Relaxed structures: Bi2Te3

Hydrostatic pressure was applied to Bi2Te3. The atoms and the lattice relaxed at each pressure.

Bi2Te3 (R-3m), unstable to distortion according to a learned potential, relaxed in MS-B86bl (VASP):
{"group": "R-3m", "cell": {"a": 4.417, "c": 29.088}, "sites": [["Bi", "6c", 0, 0, 0.2965], ["Te", "3b", 0, 0, 0.5], ["Te", "6c", 0, 0, 0.0994]]}

Bi2Te3 (R-3m), at 1 GPa, relaxed in r2SCAN (VASP):
{"group": "R-3m", "cell": {"a": 4.408, "c": 29.331}, "sites": [["Bi", "6c", 0, 0, 0.2959], ["Te", "3b", 0, 0, 0.5], ["Te", "6c", 0, 0, 0.0981]]}

Bi2Te3 (R-3m), at 1 GPa, relaxed in PBEsol (VASP):
{"group": "R-3m", "cell": {"a": 4.344, "c": 29.056}, "sites": [["Bi", "6c", 0, 0, 0.203], ["Te", "3a", 0, 0, 0], ["Te", "6c", 0, 0, 0.4003]]}

Bi2Te3 (R-3m), at 1 GPa, relaxed in MS-B86bl (VASP):
{"group": "R-3m", "cell": {"a": 4.385, "c": 28.916}, "sites": [["Bi", "6c", 0, 0, 0.2031], ["Te", "3a", 0, 0, 0], ["Te", "6c", 0, 0, 0.4003]]}

Bi2Te3 (R-3m), at 2 GPa, relaxed in r2SCAN (VASP):
{"group": "R-3m", "cell": {"a": 4.383, "c": 29.132}, "sites": [["Bi", "6c", 0, 0, 0.2964], ["Te", "3b", 0, 0, 0.5], ["Te", "6c", 0, 0, 0.0984]]}

Bi2Te3 (R-3m), at 2 GPa, relaxed in PBEsol (VASP):
{"group": "R-3m", "cell": {"a": 4.293, "c": 29.184}, "sites": [["Bi", "6c", 0, 0, 0.2974], ["Te", "3b", 0, 0, 0.5], ["Te", "6c", 0, 0, 0.0999]]}

Bi2Te3 (R-3m), at 2 GPa, relaxed in MS-B86bl (VASP):
{"group": "R-3m", "cell": {"a": 4.359, "c": 28.763}, "sites": [["Bi", "6c", 0, 0, 0.2026], ["Te", "3a", 0, 0, 0], ["Te", "6c", 0, 0, 0.3999]]}

Bi2Te3 (R-3m), at 3 GPa, relaxed in r2SCAN (VASP):
{"group": "R-3m", "cell": {"a": 4.36, "c": 28.942}, "sites": [["Bi", "6c", 0, 0, 0.2968], ["Te", "3b", 0, 0, 0.5], ["Te", "6c", 0, 0, 0.0987]]}

Bi2Te3 (R-3m), at 3 GPa, relaxed in PBEsol (VASP):
{"group": "R-3m", "cell": {"a": 4.266, "c": 29.105}, "sites": [["Bi", "6c", 0, 0, 0.2024], ["Te", "3a", 0, 0, 0], ["Te", "6c", 0, 0, 0.3999]]}

Bi2Te3 (R-3m), at 3 GPa, relaxed in MS-B86bl (VASP):
{"group": "R-3m", "cell": {"a": 4.308, "c": 28.891}, "sites": [["Bi", "6c", 0, 0, 0.298], ["Te", "3b", 0, 0, 0.5], ["Te", "6c", 0, 0, 0.1006]]}
